Relaxed structures: Ti3AlC

In Ti3AlC, every Al atom was replaced by Cd or In. Each began in the structure of Ti3AlC, and the atoms and the lattice relaxed within its symmetry.

Ti3CdC (Pm-3m), relaxed in PBE (Quantum ESPRESSO):
{"group": "Pm-3m", "cell": {"a": 4.239}, "sites": [["C", "1b", 0.5, 0.5, 0.5], ["Cd", "1a", 0, 0, 0], ["Ti", "3c", 0, 0.5, 0.5]]}

Ti3CdC (Pm-3m), relaxed in LDA (CP2K):
{"group": "Pm-3m", "cell": {"a": 4.156}, "sites": [["C", "1b", 0.5, 0.5, 0.5], ["Cd", "1a", 0, 0, 0], ["Ti", "3c", 0, 0.5, 0.5]]}

Ti3InC (Pm-3m), held on the lattice of Ti3AlC, relaxed in PBEsol (our DFT code):
{"group": "Pm-3m", "cell": {"a": 4.141}, "sites": [["C", "1b", 0.5, 0.5, 0.5], ["In", "1a", 0, 0, 0], ["Ti", "3c", 0, 0.5, 0.5]]}

Ti3InC (Pm-3m), held on the lattice of Ti3AlC, relaxed in r2SCAN (our DFT code):
{"group": "Pm-3m", "cell": {"a": 4.167}, "sites": [["C", "1b", 0.5, 0.5, 0.5], ["In", "1a", 0, 0, 0], ["Ti", "3c", 0, 0.5, 0.5]]}

Ti3InC (Pm-3m), held on the lattice of Ti3AlC, relaxed in LDA (CP2K):
{"group": "Pm-3m", "cell": {"a": 4.103}, "sites": [["C", "1b", 0.5, 0.5, 0.5], ["In", "1a", 0, 0, 0], ["Ti", "3c", 0, 0.5, 0.5]]}
